Relaxed structures: Zn8SSe4Te3

One point defect at a time was put into Zn8SSe4Te3: Zn vacancy (site 6 of 8); Te vacancy (site 2 of 3). The perfect cell has 32 atoms. Its lattice was held, and the atoms relaxed.

Zn8SSe4Te3 (Pm), relaxed in r2SCAN:
{"group": "Pm", "cell": {"a": 7.096, "b": 4.1, "c": 13.455, "beta": 90.02}, "sites": [["S", "1a", 0.332, 0, 0.8032], ["Se", "1a", 0.3315, 0, 0.3204], ["Se", "1a", 0.663, 0, 0.5698], ["Se", "1b", 0.1709, 0.5, 0.567], ["Se", "1b", 0.8349, 0.5, 0.8052], ["Te", "1a", 0.6623, 0, 0.0582], ["Te", "1b", 0.1719, 0.5, 0.0584], ["Te", "1b", 0.834, 0.5, 0.3211], ["Zn", "1a", 0.3323, 0, 0.9767], ["Zn", "1a", 0.3341, 0, 0.5052], ["Zn", "1a", 0.6511, 0, 0.2533], ["Zn", "1a", 0.6565, 0, 0.7526], ["Zn", "1b", 0.1768, 0.5, 0.7505], ["Zn", "1b", 0.1806, 0.5, 0.2552], ["Zn", "1b", 0.8331, 0.5, 0.5161], ["Zn", "1b", 0.835, 0.5, 0.987]]}

A neutral Zn vacancy (site 6 of 8) in Zn8SSe4Te3 (Pm), 32-atom cell, relaxed in r2SCAN:
31
Lattice="-7.0957 -4.1 -0.0012 7.0957 -4.1 0.0012 0.0022 -4.1 13.4552" pbc="T T T"
Zn -1.151 -6.131 0.324
Zn -1.151 -2.069 0.324
Zn -4.74 -4.1 0.41
Zn 2.301 -4.1 0.425
Se -1.169 -6.16 2.669
S -4.738 -4.1 2.687
S 2.282 -4.1 2.651
Se -1.169 -2.04 2.669
Zn 1.221 -6.077 3.341
Zn -2.382 -4.1 3.32
Zn 1.221 -2.123 3.341
Se -2.382 -8.2 5.647
Se -5.882 -6.158 5.831
Se 1.214 -6.142 5.833
Se -2.365 -4.1 5.8
Zn -1.214 -6.233 6.439
Zn 5.882 -6.067 6.44
Zn 2.381 -8.2 6.568
Zn 2.474 -4.1 6.571
Te -1.177 -10.254 9.122
Se -4.729 -8.2 9.121
Se 2.363 -8.2 9.13
Te -1.177 -6.146 9.122
Zn 1.292 -10.256 9.976
Zn -2.482 -8.2 10.034
Zn 1.292 -6.144 9.976
Zn 4.613 -8.2 10.064
Te 1.228 -10.262 12.647
Te 1.228 -6.138 12.647
Te -2.396 -8.2 12.67
Te 4.689 -8.2 12.703

A neutral Te vacancy (site 2 of 3) in Zn8SSe4Te3 (Pm), 32-atom cell, relaxed in r2SCAN:
31
Lattice="-7.0957 -4.1 -0.0012 7.0957 -4.1 0.0012 0.0022 -4.1 13.4552" pbc="T T T"
Zn -1.206 -2.05 0.134
Zn -1.243 -6.15 0.201
Zn -4.69 -4.118 0.291
Zn 2.405 -4.082 0.292
Se -1.171 -6.15 2.65
Se -1.199 -2.05 2.63
S -4.743 -4.106 2.653
S 2.353 -4.094 2.654
Zn -2.451 -4.114 3.346
Zn 4.644 -4.086 3.347
Zn 1.256 -6.15 3.357
Zn 1.244 -2.05 3.35
Se -2.428 -8.166 5.839
Se 1.18 -6.15 5.833
Se -2.428 -4.134 5.839
Se -5.913 -6.15 5.867
Zn 5.855 -6.15 6.095
Zn 2.313 -8.166 6.722
Zn -1.149 -6.15 6.705
Zn 2.313 -4.134 6.722
Se 2.342 -8.119 9.172
Se 2.342 -4.181 9.172
Te -1.418 -6.15 9.262
Zn -2.341 -8.983 9.891
Zn 4.755 -7.417 9.892
Zn 1.048 -6.15 10.021
Zn -5.22 -6.15 10.188
Te -2.379 -8.221 12.585
Te 4.717 -8.179 12.587
Te 1.215 -10.25 12.706
Te 1.203 -6.15 12.687
